Relaxed structures: C2H10BN

Hydrostatic pressure was applied to C2H10BN. The atoms and the lattice relaxed at each pressure.

C2H10BN (P21/c), relaxed in HSE06+D3 (VASP):
{"group": "P2_1/c", "cell": {"a": 6.866, "b": 5.702, "c": 11.955, "beta": 105.53}, "sites": [["B", "4e", 0.1987, 0.0568, 0.3375], ["C", "4e", 0.1978, 0.701, 0.4652], ["C", "4e", 0.3894, 0.6821, 0.3219], ["H", "4e", 0.0436, 0.121, 0.3595], ["H", "4e", 0.0592, 0.733, 0.9813], ["H", "4e", 0.0854, 0.7129, 0.2903], ["H", "4e", 0.2006, 0.106, 0.2386], ["H", "4e", 0.2008, 0.5101, 0.4697], ["H", "4e", 0.3269, 0.7271, 0.03], ["H", "4e", 0.3453, 0.1371, 0.4077], ["H", "4e", 0.3869, 0.7304, 0.2336], ["H", "4e", 0.3905, 0.0082, 0.8299], ["H", "4e", 0.4758, 0.2442, 0.6186], ["N", "4e", 0.2094, 0.7204, 0.8499]]}

C2H10BN (P21/c), relaxed in rVV10 (our DFT code):
{"group": "P2_1/c", "cell": {"a": 6.944, "b": 5.704, "c": 11.803, "beta": 105.46}, "sites": [["B", "4e", 0.2012, 0.0643, 0.338], ["C", "4e", 0.1994, 0.7022, 0.4681], ["C", "4e", 0.3909, 0.6843, 0.3209], ["H", "4e", 0.048, 0.1283, 0.3614], ["H", "4e", 0.0622, 0.7302, 0.985], ["H", "4e", 0.0873, 0.7169, 0.2891], ["H", "4e", 0.2008, 0.51, 0.4714], ["H", "4e", 0.2019, 0.1136, 0.2371], ["H", "4e", 0.329, 0.7276, 0.034], ["H", "4e", 0.3475, 0.1436, 0.4089], ["H", "4e", 0.3894, 0.737, 0.2316], ["H", "4e", 0.3895, 0.0073, 0.8271], ["H", "4e", 0.4751, 0.2446, 0.6172], ["N", "4e", 0.2111, 0.7161, 0.85]]}

C2H10BN (P21/c), relaxed in r2SCAN+D3(BJ) (our DFT code):
{"group": "P2_1/c", "cell": {"a": 6.869, "b": 5.706, "c": 12.04, "beta": 105.16}, "sites": [["B", "4e", 0.1982, 0.0567, 0.3369], ["C", "4e", 0.1968, 0.7001, 0.4643], ["C", "4e", 0.3903, 0.6813, 0.3216], ["H", "4e", 0.0427, 0.1201, 0.3585], ["H", "4e", 0.0583, 0.7335, 0.9801], ["H", "4e", 0.0861, 0.7112, 0.2905], ["H", "4e", 0.1999, 0.5094, 0.4685], ["H", "4e", 0.2016, 0.105, 0.2387], ["H", "4e", 0.3255, 0.7277, 0.028], ["H", "4e", 0.3439, 0.1361, 0.4066], ["H", "4e", 0.3882, 0.7294, 0.2341], ["H", "4e", 0.3915, 0.0087, 0.8301], ["H", "4e", 0.4766, 0.2436, 0.6194], ["N", "4e", 0.2091, 0.721, 0.8493]]}

C2H10BN (P21/c), at 1.5 GPa, relaxed in HSE06+D3 (VASP):
{"group": "P2_1/c", "cell": {"a": 6.671, "b": 5.51, "c": 11.421, "beta": 105.01}, "sites": [["B", "4e", 0.198, 0.0619, 0.3359], ["C", "4e", 0.1969, 0.7037, 0.473], ["C", "4e", 0.4045, 0.6817, 0.3277], ["H", "4e", 0.0374, 0.1257, 0.3581], ["H", "4e", 0.049, 0.7346, 0.9851], ["H", "4e", 0.0911, 0.7035, 0.2902], ["H", "4e", 0.2011, 0.1096, 0.2323], ["H", "4e", 0.2084, 0.5073, 0.4822], ["H", "4e", 0.3217, 0.7108, 0.041], ["H", "4e", 0.345, 0.1506, 0.4085], ["H", "4e", 0.4035, 0.7227, 0.2347], ["H", "4e", 0.4121, 0.0137, 0.8413], ["H", "4e", 0.4614, 0.2317, 0.6119], ["N", "4e", 0.2147, 0.722, 0.8527]]}

C2H10BN (P21/c), at 1.5 GPa, relaxed in rVV10 (our DFT code):
{"group": "P2_1/c", "cell": {"a": 6.76, "b": 5.527, "c": 11.313, "beta": 105.2}, "sites": [["B", "4e", 0.203, 0.0635, 0.3371], ["C", "4e", 0.1966, 0.6964, 0.4736], ["C", "4e", 0.4053, 0.6769, 0.326], ["H", "4e", 0.0456, 0.1282, 0.3615], ["H", "4e", 0.0504, 0.7393, 0.9859], ["H", "4e", 0.0925, 0.7039, 0.2867], ["H", "4e", 0.2044, 0.1139, 0.2321], ["H", "4e", 0.2049, 0.0013, 0.9803], ["H", "4e", 0.3223, 0.7221, 0.0435], ["H", "4e", 0.3512, 0.1469, 0.411], ["H", "4e", 0.4063, 0.724, 0.2324], ["H", "4e", 0.4083, 0.0198, 0.8366], ["H", "4e", 0.4613, 0.2415, 0.61], ["N", "4e", 0.2158, 0.7237, 0.8515]]}

C2H10BN (P21/c), at 1.5 GPa, relaxed in r2SCAN+D3(BJ) (our DFT code):
{"group": "P2_1/c", "cell": {"a": 6.647, "b": 5.49, "c": 11.489, "beta": 104.63}, "sites": [["B", "4e", 0.1972, 0.0609, 0.3354], ["C", "4e", 0.1968, 0.7006, 0.4727], ["C", "4e", 0.4088, 0.6804, 0.3284], ["H", "4e", 0.0349, 0.1229, 0.357], ["H", "4e", 0.0473, 0.7393, 0.9837], ["H", "4e", 0.0937, 0.6979, 0.2908], ["H", "4e", 0.2024, 0.1081, 0.2327], ["H", "4e", 0.2107, 0.5038, 0.4822], ["H", "4e", 0.32, 0.7106, 0.0397], ["H", "4e", 0.3432, 0.1497, 0.4079], ["H", "4e", 0.4076, 0.7193, 0.2357], ["H", "4e", 0.4188, 0.015, 0.8437], ["H", "4e", 0.4592, 0.2282, 0.6124], ["N", "4e", 0.2158, 0.7248, 0.8527]]}

C2H10BN (P21/c), at 3 GPa, relaxed in HSE06+D3 (VASP):
{"group": "P2_1/c", "cell": {"a": 6.554, "b": 5.34, "c": 11.116, "beta": 103.87}, "sites": [["B", "4e", 0.1907, 0.0705, 0.3305], ["C", "4e", 0.195, 0.7146, 0.4784], ["C", "4e", 0.4234, 0.6948, 0.3363], ["H", "4e", 0.0238, 0.1265, 0.3519], ["H", "4e", 0.0387, 0.7313, 0.9851], ["H", "4e", 0.1049, 0.6932, 0.2918], ["H", "4e", 0.1955, 0.1127, 0.224], ["H", "4e", 0.2164, 0.5144, 0.4939], ["H", "4e", 0.31, 0.6832, 0.0478], ["H", "4e", 0.3317, 0.1759, 0.4028], ["H", "4e", 0.4278, 0.7267, 0.2407], ["H", "4e", 0.442, 0.0035, 0.857], ["H", "4e", 0.4499, 0.2007, 0.6038], ["N", "4e", 0.2219, 0.7181, 0.8555]]}

C2H10BN (P21/c), at 3 GPa, relaxed in rVV10 (our DFT code):
{"group": "P2_1/c", "cell": {"a": 6.703, "b": 5.35, "c": 10.947, "beta": 104.03}, "sites": [["B", "4e", 0.1972, 0.0737, 0.3297], ["C", "4e", 0.1933, 0.711, 0.4793], ["C", "4e", 0.4236, 0.6899, 0.3357], ["H", "4e", 0.0369, 0.1346, 0.3548], ["H", "4e", 0.0377, 0.7368, 0.9835], ["H", "4e", 0.1081, 0.6934, 0.2874], ["H", "4e", 0.1983, 0.1169, 0.2206], ["H", "4e", 0.216, 0.51, 0.495], ["H", "4e", 0.3039, 0.6843, 0.0511], ["H", "4e", 0.3408, 0.1726, 0.4026], ["H", "4e", 0.4306, 0.7251, 0.2388], ["H", "4e", 0.4382, 0.0102, 0.8554], ["H", "4e", 0.4521, 0.2081, 0.6006], ["N", "4e", 0.2234, 0.719, 0.8538]]}

C2H10BN (P21/c), at 3 GPa, relaxed in r2SCAN+D3(BJ) (our DFT code):
{"group": "P2_1/c", "cell": {"a": 6.528, "b": 5.307, "c": 11.188, "beta": 103.37}, "sites": [["B", "4e", 0.1884, 0.0703, 0.3296], ["C", "4e", 0.1951, 0.7126, 0.4784], ["C", "4e", 0.4275, 0.6947, 0.3365], ["H", "4e", 0.0195, 0.1236, 0.3502], ["H", "4e", 0.0372, 0.7353, 0.9841], ["H", "4e", 0.1079, 0.687, 0.293], ["H", "4e", 0.1957, 0.1115, 0.224], ["H", "4e", 0.2194, 0.5118, 0.4944], ["H", "4e", 0.308, 0.6809, 0.0464], ["H", "4e", 0.3277, 0.1776, 0.4016], ["H", "4e", 0.4307, 0.7232, 0.2411], ["H", "4e", 0.448, 0.1945, 0.6057], ["H", "4e", 0.4495, 0.0034, 0.8595], ["N", "4e", 0.223, 0.7204, 0.8556]]}
